Relaxed structures: Nb3Mo3AgAl

One point defect at a time was put into Nb3Mo3AgAl: Ag-on-Mo antisite; Ag vacancy. The perfect cell has 32 atoms. Its lattice was held, and the atoms relaxed.

Nb3Mo3AgAl (R3), relaxed in r2SCAN+D3(BJ):
{"group": "R3", "cell": {"a": 7.178, "c": 8.751}, "sites": [["Ag", "3a", 0, 0, 0.5008], ["Al", "3a", 0, 0, 0.0008], ["Mo", "9b", 0.0897, 0.6745, 0.9148], ["Nb", "9b", 0.0011, 0.2565, 0.7513]]}

A neutral Ag-on-Mo antisite in Nb3Mo3AgAl (R3), 32-atom cell, relaxed in r2SCAN:
32
Lattice="0 0 -8.7918 0 8.3334 2.9306 7.2169 4.1667 -2.9306" pbc="T T T"
Ag 3.616 2.09 -10.232
Nb 6.316 5.733 -9.561
Mo 5.428 8.272 -8.052
Mo 1.762 2.022 -8.05
Ag 4.502 3.676 -8.046
Ag 7.204 4.187 -7.311
Nb 6.369 10.851 -6.67
Nb 5.447 6.28 -6.564
Nb 2.702 7.839 -6.61
Nb 2.584 4.714 -6.534
Al 3.598 2.094 -5.867
Mo 0.94 2.668 -5.138
Mo 5.433 4.16 -5.052
Mo 0.868 5.717 -5.129
Mo 4.57 8.852 -5.11
Ag 3.596 6.264 -4.37
Nb 2.696 3.675 -3.679
Nb 6.305 6.726 -3.685
Nb 1.845 8.35 -3.666
Nb 6.308 9.924 -3.708
Al 0.016 4.147 -2.933
Mo 0.86 1.57 -2.174
Mo 4.574 4.725 -2.228
Mo 4.436 7.83 -2.164
Mo 1.804 6.213 -2.14
Ag 7.177 8.326 -1.496
Nb 1.823 4.145 -0.759
Nb 2.692 8.826 -0.761
Nb 5.436 10.414 -0.758
Al 3.598 6.277 -0.016
Mo 0.948 6.774 0.752
Al 0.018 8.327 2.904

A neutral Ag-on-Mo antisite in Nb3Mo3AgAl (R3), 32-atom cell, relaxed in PBEsol:
32
Lattice="0 0 -8.7386 0 8.2694 2.9129 7.1615 4.1347 -2.9129" pbc="T T T"
Ag 3.586 2.072 -10.172
Nb 6.267 5.691 -9.499
Mo 1.752 2.014 -8.001
Ag 4.47 3.648 -8
Mo 5.385 8.215 -8.003
Ag 7.153 4.153 -7.266
Nb 2.681 7.776 -6.566
Nb 6.319 10.773 -6.626
Nb 2.572 4.677 -6.498
Nb 5.402 6.227 -6.527
Al 3.571 2.077 -5.834
Mo 0.928 2.641 -5.108
Mo 0.863 5.672 -5.097
Mo 4.53 8.781 -5.083
Mo 5.389 4.13 -5.029
Ag 3.57 6.214 -4.345
Nb 2.677 3.645 -3.653
Nb 6.257 6.678 -3.663
Nb 6.26 9.846 -3.68
Nb 1.828 8.283 -3.643
Al 0.015 4.115 -2.915
Mo 0.861 1.552 -2.163
Mo 4.533 4.687 -2.213
Mo 4.408 7.765 -2.154
Mo 1.795 6.17 -2.133
Ag 7.125 8.261 -1.484
Nb 1.808 4.115 -0.75
Nb 2.671 8.765 -0.752
Nb 5.392 10.333 -0.752
Al 3.569 6.23 -0.014
Mo 0.932 6.724 0.744
Al 0.015 8.264 2.888

A neutral Ag-on-Mo antisite in Nb3Mo3AgAl (R3), 32-atom cell, relaxed in r2SCAN+D3(BJ):
32
Lattice="0 0 -8.751 0 8.2885 2.917 7.178 4.1442 -2.917" pbc="T T T"
Ag 3.596 2.079 -10.185
Nb 6.281 5.701 -9.515
Mo 1.757 2.014 -8.013
Ag 4.478 3.655 -8.009
Mo 5.397 8.229 -8.015
Ag 7.165 4.163 -7.279
Nb 2.688 7.795 -6.577
Nb 6.334 10.796 -6.638
Nb 2.576 4.688 -6.506
Nb 5.415 6.243 -6.535
Al 3.578 2.083 -5.84
Mo 0.933 2.651 -5.113
Mo 0.865 5.687 -5.105
Mo 4.542 8.807 -5.088
Mo 5.402 4.137 -5.034
Ag 3.578 6.229 -4.35
Nb 2.682 3.654 -3.661
Nb 6.271 6.692 -3.668
Nb 6.273 9.87 -3.688
Nb 1.834 8.304 -3.649
Al 0.015 4.126 -2.919
Mo 0.857 1.561 -2.166
Mo 4.546 4.697 -2.214
Mo 4.414 7.787 -2.155
Mo 1.796 6.181 -2.133
Ag 7.14 8.28 -1.488
Nb 1.815 4.123 -0.753
Nb 2.678 8.781 -0.755
Nb 5.406 10.357 -0.755
Al 3.578 6.242 -0.015
Mo 0.94 6.738 0.747
Al 0.017 8.283 2.891

A neutral Ag vacancy in Nb3Mo3AgAl (R3), 32-atom cell, relaxed in r2SCAN:
{"group": "R3", "cell": {"a": 14.434, "c": 8.792}, "sites": [["Ag", "9b", 0.1654, 0.83, 0.8279], ["Al", "3a", 0, 0, 0.9983], ["Al", "9b", 0.0008, 0.5016, 0.0019], ["Mo", "9b", 0.0455, 0.7062, 0.0935], ["Mo", "9b", 0.0489, 0.2106, 0.0833], ["Mo", "9b", 0.1276, 0.0033, 0.7583], ["Mo", "9b", 0.1609, 0.4495, 0.0818], ["Nb", "9b", 0.0016, 0.3731, 0.2508], ["Nb", "9b", 0.0018, 0.877, 0.2499], ["Nb", "9b", 0.0323, 0.8484, 0.5718], ["Nb", "9b", 0.1654, 0.7042, 0.5816]]}

A neutral Ag vacancy in Nb3Mo3AgAl (R3), 32-atom cell, relaxed in PBEsol:
{"group": "R3", "cell": {"a": 14.323, "c": 8.739}, "sites": [["Ag", "9b", 0.1655, 0.8302, 0.8287], ["Al", "3a", 0, 0, 0.9984], ["Al", "9b", 0.0006, 0.5014, 0.0015], ["Mo", "9b", 0.0453, 0.7066, 0.0923], ["Mo", "9b", 0.0485, 0.2106, 0.0834], ["Mo", "9b", 0.1271, 0.003, 0.7577], ["Mo", "9b", 0.1617, 0.4506, 0.0824], ["Nb", "9b", 0.001, 0.3731, 0.2503], ["Nb", "9b", 0.0015, 0.8771, 0.2506], ["Nb", "9b", 0.0332, 0.8477, 0.572], ["Nb", "9b", 0.1652, 0.7046, 0.5817]]}

A neutral Ag vacancy in Nb3Mo3AgAl (R3), 32-atom cell, relaxed in r2SCAN+D3(BJ):
{"group": "R3", "cell": {"a": 14.356, "c": 8.751}, "sites": [["Ag", "9b", 0.1654, 0.83, 0.8281], ["Al", "3a", 0, 0, 0.9983], ["Al", "9b", 0.0008, 0.5015, 0.0018], ["Mo", "9b", 0.0453, 0.7062, 0.0933], ["Mo", "9b", 0.0487, 0.2106, 0.0833], ["Mo", "9b", 0.1274, 0.0031, 0.758], ["Mo", "9b", 0.1612, 0.4499, 0.0818], ["Nb", "9b", 0.0015, 0.3733, 0.2507], ["Nb", "9b", 0.0017, 0.8772, 0.2502], ["Nb", "9b", 0.0326, 0.8485, 0.5718], ["Nb", "9b", 0.1653, 0.7044, 0.5816]]}
